TaNbWC2 (P2/m)

TaNbWC2 was derived from TaNb2C2 (R-3m) by replacing 50% of the Nb by W in an ordered pattern.

PBEsol: plane-wave DFT (our DFT code), gave the structure
HSE06: hybrid DFT (our DFT code), relaxed for itself
PET-MAD-S 1.6: machine-learned potential, relaxed for itself

Computing times, on virtual CPUs of a shared Intel Xeon server
Method | k-points | One run
PBEsol (our DFT code) | 10×6×4 | 2.5 min on 1 CPU
r2SCAN (our DFT code) | 10×6×4 | 3 min on 2 CPUs
mBEEF (VASP) | 10×6×4 | not given
HSE12s (our DFT code) | 10×6×4 | 3.6 min on 6 CPUs
HSE06 (our DFT code) | 10×6×4 | 1.7 min on 12 CPUs
PET-MAD-S 1.6 | n/a | 2 s on 1 CPU
One run is the wall time to compute the 10-atom cell from scratch, at fixed geometry with those k-points, plus any analysis of its bands, orbitals and charges, which differs between methods.

The formation energy's elemental references include diamond-cubic C. HSE06 tends to make a metal's bands too wide and its moments too large, so a GGA is often nearer to measurement. The density of states is a broadened average over interpolated bands, and can be 20% or more from the value at the Fermi level itself.

Property | PBEsol | HSE06 | PET-MAD-S 1.6
Formation energy (eV/atom) | −0.472 | −0.503 | −0.513
Volume per atom (Å³) | 12.17 | 12.22 | 12.37
Bulk modulus (GPa) | 302 | n/a | 264
Density of states within 0.4 eV of E_F (states/eV per atom) | 0.46 | 0.38 | n/a
Shear modulus (GPa) | 149 | n/a | 136
Debye temperature from elasticity (K) | 487 | n/a | 465

It has no band gap in PBEsol, and the states at the Fermi level are mainly W d and Nb d. It has none in HSE12s or HSE06 either.

At 0 K, PBEsol finds no imaginary vibration at the zone centre. Its PBEsol energy of mixing from TaNb2C2 and TaW2C2 in the R-3m structure is −8 meV/atom.

The crystal is monoclinic (P2/m). Its primitive cell in extended XYZ format, in Å:
10
Lattice="-1.5419 -2.6706 0 -4.6231 2.6692 0.0007 1.5422 -0.8904 -7.3918" pbc="T T T"
C 0.007 -1.785 -6.073
C -1.547 0.893 -6.07
C -4.63 0.893 -1.318
C -1.534 0.886 -1.321
Nb -3.071 1.773 -2.539
Nb -0.01 0.006 -4.852
W -1.545 -0.888 -2.475
W -3.078 -0.003 -4.916
Ta 0 0 0
Ta -3.083 -0.001 0